MgAu2SnSe4 (I-4)

MgAu2SnSe4 was derived from MgAg2SnSe4 (I-4) by replacing Ag by Au.

We optimised the atoms and lattice with plane-wave r2SCAN in our DFT code, keeping the symmetry. For comparison we relaxed it with the hybrid HSE06 (our DFT code), PBEsol (GPAW) and PBEsol+SOC (our DFT code).

Computing times, on virtual CPUs of a shared AMD EPYC server
Method | k-points | One run
r2SCAN (our DFT code) | 6×6×6 | 1.9 min on 1 CPU
r2SCAN (VASP) | 6×6×6 | not given
PBEsol (GPAW) | 6×6×6 | not given
PBEsol+SOC (our DFT code) | 6×6×6 | 79 s on 2 CPUs
r2SCAN+SOC (our DFT code) | 6×6×6 | 2.3 min on 6 CPUs
TASK (VASP) | 6×6×6 | not given
HSE06 (our DFT code) | 3×3×3 | 88 s on 1 CPU
One run is the wall time to compute the 8-atom cell from scratch, at fixed geometry with those k-points, plus any analysis of its bands, orbitals and charges, which differs between methods. Semilocal runs correct the energies, forces and stresses of HSE06 (our DFT code) for a coarse k-mesh, and a single run's time leaves them out.

A machine-learned potential finds that this structure, once disturbed, distorts and gains at least 54 meV per atom. The HSE06 k-mesh is coarse, which can put its gap about 0.1 eV off.

The crystal is tetragonal, I-4 (No. 82), with a = 6.009 Å, c = 11.954 Å. Its sites are Mg 2b (0, 0, 1/2); Se 8g (0.246, 0.251, 0.3752); Au 2a (0, 0, 0), 2d (1/2, 0, 1/4); Sn 2c (0, 1/2, 1/4). Mg has 4 Se at 2.59 Å; Sn has 4 Se at 2.58 Å; Au has 4 Se at 2.61 to 2.62 Å.

Property | r2SCAN | HSE06 | PBEsol | PBEsol+SOC
Band gap (eV) | 0.00 | 0.34 | 0.00 | 0.00
Formation energy (eV/atom) | −0.435 | −0.455 | −0.341 | −0.323
Volume per atom (Å³) | 26.97 | 26.97 | 26.61 | 26.40
Harmonic-mean electron mass (m_e) | n/a | 0.054 | n/a | n/a
Harmonic-mean hole mass (m_e) | n/a | 0.13 | n/a | n/a

It has no band gap in r2SCAN.

At 0 K, the machine-learned potential PET-MAD-S 1.6 finds it unstable, with imaginary vibration at the zone centre (down to 37i cm⁻¹).